Relaxed structures: YPt2Ga

Films of YPt2Ga were cut with (10-10) or (11-20) faces. Each has the bulk's composition, and bare surfaces. Indices refer to the conventional cell of the ordered crystal (P63/mmc). The in-plane lattice was held at the bulk's, and all atoms relaxed.

YPt2Ga (P63/mmc), relaxed in PBEsol:
{"group": "P6_3/mmc", "cell": {"a": 4.331, "c": 8.991}, "sites": [["Ga", "2a", 0, 0, 0], ["Pt", "4f", "1/3", "2/3", 0.5839], ["Y", "2c", "1/3", "2/3", 0.25]]}

The (10-10) surface of YPt2Ga (P63/mmc), 11.3 Å film, relaxed in r2SCAN:
24
Lattice="4.3469 0 0 0 9.1158 0 0 0 23.001" pbc="T T F"
Pt 0 5.464 6.64
Pt 0 8.21 6.64
Y 0 2.279 6.676
Ga 2.173 4.661 7.657
Ga 2.173 9.012 7.657
Pt 0 0.793 8.975
Pt 0 3.765 8.975
Y 0 6.837 9.06
Y 2.173 2.279 10.237
Pt 2.173 5.278 10.237
Pt 2.173 8.396 10.237
Ga 0 0 11.5
Ga 0 4.558 11.5
Pt 2.173 0.72 12.764
Pt 2.173 3.838 12.764
Y 2.173 6.837 12.764
Y 0 2.279 13.941
Pt 0 5.351 14.026
Pt 0 8.323 14.026
Ga 2.173 0.104 15.344
Ga 2.173 4.454 15.344
Y 0 6.837 16.325
Pt 0 0.906 16.361
Pt 0 3.652 16.361

The (10-10) surface of YPt2Ga (P63/mmc), 11.3 Å film, relaxed in PBEsol:
24
Lattice="4.3305 0 0 0 8.9907 0 0 0 23.001" pbc="T T F"
Y 0 2.248 6.686
Pt 0 5.389 6.661
Pt 0 8.097 6.661
Ga 2.165 4.602 7.678
Ga 2.165 8.884 7.678
Pt 0 0.785 8.985
Pt 0 3.71 8.985
Y 0 6.743 9.07
Y 2.165 2.248 10.237
Pt 2.165 5.218 10.246
Pt 2.165 8.268 10.246
Ga 0 0 11.5
Ga 0 4.495 11.5
Pt 2.165 0.723 12.755
Pt 2.165 3.773 12.755
Y 2.165 6.743 12.764
Y 0 2.248 13.931
Pt 0 5.281 14.016
Pt 0 8.205 14.016
Ga 2.165 0.107 15.323
Ga 2.165 4.388 15.323
Pt 0 0.894 16.34
Pt 0 3.602 16.34
Y 0 6.743 16.315

The (11-20) surface of YPt2Ga (P63/mmc), 10.8 Å film, relaxed in r2SCAN:
40
Lattice="9.1158 0 0 0 7.5291 0 0 0 21.6611" pbc="T T F"
Y 6.837 1.221 6.534
Y 2.279 6.308 6.534
Pt 0.836 1.305 6.573
Pt 3.722 1.305 6.573
Ga 0 3.765 6.567
Ga 4.558 3.765 6.567
Pt 5.394 6.224 6.573
Pt 8.28 6.224 6.573
Ga 0 0 8.611
Ga 4.558 0 8.611
Y 2.279 2.506 8.693
Pt 5.36 2.505 8.674
Pt 8.314 2.505 8.674
Pt 0.802 5.024 8.674
Pt 3.756 5.024 8.674
Y 6.837 5.023 8.693
Pt 0.739 1.247 10.831
Pt 3.819 1.247 10.831
Y 6.837 1.22 10.831
Ga 0 3.765 10.831
Ga 4.558 3.765 10.831
Y 2.279 6.309 10.831
Pt 5.297 6.282 10.831
Pt 8.377 6.282 10.831
Y 2.279 2.506 12.968
Pt 5.36 2.505 12.987
Pt 8.314 2.505 12.987
Pt 0.802 5.024 12.987
Pt 3.756 5.024 12.987
Y 6.837 5.023 12.968
Ga 0 0 13.05
Ga 4.558 0 13.05
Y 6.837 1.221 15.127
Pt 0.836 1.305 15.088
Pt 3.722 1.305 15.088
Ga 0 3.765 15.094
Ga 4.558 3.765 15.094
Pt 5.394 6.224 15.088
Pt 8.28 6.224 15.088
Y 2.279 6.308 15.127

The (11-20) surface of YPt2Ga (P63/mmc), 10.8 Å film, relaxed in PBEsol:
40
Lattice="8.9907 0 0 0 7.5007 0 0 0 21.6611" pbc="T T F"
Y 6.743 1.217 6.542
Y 2.248 6.284 6.542
Pt 0.82 1.292 6.582
Pt 3.675 1.292 6.582
Ga 0 3.75 6.574
Ga 4.495 3.75 6.574
Pt 5.316 6.208 6.582
Pt 8.17 6.208 6.582
Ga 0 0 8.631
Ga 4.495 0 8.631
Y 2.248 2.494 8.691
Pt 5.29 2.495 8.683
Pt 8.196 2.495 8.683
Pt 0.795 5.006 8.683
Pt 3.7 5.006 8.683
Y 6.743 5.007 8.691
Pt 0.742 1.244 10.831
Pt 3.753 1.244 10.831
Y 6.743 1.218 10.831
Ga 0 3.75 10.831
Ga 4.495 3.75 10.831
Y 2.248 6.283 10.831
Pt 5.237 6.256 10.831
Pt 8.249 6.256 10.831
Ga 0 0 13.031
Ga 4.495 0 13.031
Y 2.248 2.494 12.97
Pt 5.29 2.495 12.978
Pt 8.196 2.495 12.978
Pt 0.795 5.006 12.978
Pt 3.7 5.006 12.978
Y 6.743 5.007 12.97
Y 6.743 1.217 15.119
Pt 0.82 1.292 15.079
Pt 3.675 1.292 15.079
Ga 0 3.75 15.088
Ga 4.495 3.75 15.088
Pt 5.316 6.208 15.079
Pt 8.17 6.208 15.079
Y 2.248 6.284 15.119
